Relaxed structures: VTaC2

The amount of W in VTaC2 was varied, by putting it in place of one V atom in cells of 32 and 16 atoms. In each cell the atoms and the lattice relaxed.

W substituting for V in VTaC2 (P4/mmm), 12.5% W, relaxed in r2SCAN (VASP):
{"group": "I4/mmm", "cell": {"a": 8.708, "c": 8.69}, "sites": [["C", "4d", 0, 0.5, 0.25], ["C", "4e", 0, 0, 0.2526], ["C", "8f", 0.25, 0.25, 0.25], ["C", "8i", 0, 0.2521, 0], ["C", "8j", 0, 0.2494, 0.5], ["Ta", "16n", 0, 0.2511, 0.2496], ["V", "2b", 0, 0, 0.5], ["V", "4c", 0, 0.5, 0], ["V", "8h", 0.2401, 0.2401, 0.5], ["W", "2a", 0, 0, 0]]}

W substituting for V in VTaC2 (P4/mmm), 12.5% W, relaxed in PBE (VASP):
{"group": "I4/mmm", "cell": {"a": 8.73, "c": 8.706}, "sites": [["C", "4d", 0, 0.5, 0.25], ["C", "4e", 0, 0, 0.2528], ["C", "8f", 0.25, 0.25, 0.25], ["C", "8i", 0, 0.2521, 0], ["C", "8j", 0, 0.2496, 0.5], ["Ta", "16n", 0, 0.2511, 0.25], ["V", "2b", 0, 0, 0.5], ["V", "4c", 0, 0.5, 0], ["V", "8h", 0.2414, 0.2414, 0.5], ["W", "2a", 0, 0, 0]]}

W substituting for V in VTaC2 (P4/mmm), 25% W, relaxed in r2SCAN (VASP):
{"group": "I4/mmm", "cell": {"a": 6.169, "c": 8.708}, "sites": [["C", "4d", 0, 0.5, 0.25], ["C", "4e", 0, 0, 0.2472], ["C", "8h", 0.2482, 0.2482, 0], ["Ta", "8f", 0.25, 0.25, 0.25], ["V", "2a", 0, 0, 0], ["V", "4c", 0, 0.5, 0], ["W", "2b", 0, 0, 0.5]]}

W substituting for V in VTaC2 (P4/mmm), 25% W, relaxed in PBE (VASP):
{"group": "I4/mmm", "cell": {"a": 6.185, "c": 8.725}, "sites": [["C", "4d", 0, 0.5, 0.25], ["C", "4e", 0, 0, 0.2472], ["C", "8h", 0.2482, 0.2482, 0], ["Ta", "8f", 0.25, 0.25, 0.25], ["V", "2a", 0, 0, 0], ["V", "4c", 0, 0.5, 0], ["W", "2b", 0, 0, 0.5]]}
